TaSn3Se8 (P3m1)

This crystal was modelled from MoSn3S8 (P3m1; itself made from SnS2 by substitution) by replacing S by Se, then replacing Mo by Ta.

Method
We optimised the atoms and lattice with plane-wave r2SCAN+rVV10 in VASP, keeping the symmetry. For comparison we relaxed it with rev-vdW-DF2 (Quantum ESPRESSO).

Computing times, on virtual CPUs of a shared Intel Xeon server
Method | k-points | One run
r2SCAN+rVV10 (VASP) | 10×10×1 | not given
rev-vdW-DF2 (Quantum ESPRESSO) | 10×10×1 | 3.7 min on 8 CPUs
MS1 (VASP) | 10×10×1 | not given
HSE06 (VASP) | 10×10×1 | not given
One run is the wall time to compute the 12-atom cell from scratch, at fixed geometry with those k-points, plus any analysis of its bands, orbitals and charges, which differs between methods. HSE06 (VASP) takes its exact exchange from every second k-point along each axis.

The density of states is a broadened average over interpolated bands, and can be 20% or more from the value at the Fermi level itself. A review of the runs doubts the density of states, as the average over energy may be far from the value at the Fermi level itself, and can even change the other way.

Structure
The crystal is trigonal (P3m1). Its primitive cell in POSCAR format:
TaSn3Se8
1.0
3.7497 0 0
-1.8749 3.2473 0
0 0 25.1278
Se Ta Sn
8 1 3
Direct
0 0 0.3742
0.6667 0.3333 0.124
0.3333 0.6667 0.0027
0.3333 0.6667 0.2465
0 0 0.878
0.6667 0.3333 0.626
0.3333 0.6667 0.4983
0.3333 0.6667 0.7503
0 0 0.0633
0.6667 0.3333 0.3105
0.6667 0.3333 0.8141
0 0 0.5622

Properties
Formation energy (eV/atom): r2SCAN+rVV10 gives −0.520, rev-vdW-DF2 gives −0.408
Volume per atom (Å³): r2SCAN+rVV10 gives 25.50, rev-vdW-DF2 gives 25.45
Density of states within 0.4 eV of E_F (states/eV per atom): r2SCAN+rVV10 gives 0.21, rev-vdW-DF2 gives 0.25

It has no band gap in r2SCAN+rVV10, and the states at the Fermi level are mainly Ta d. It has none in HSE06 either.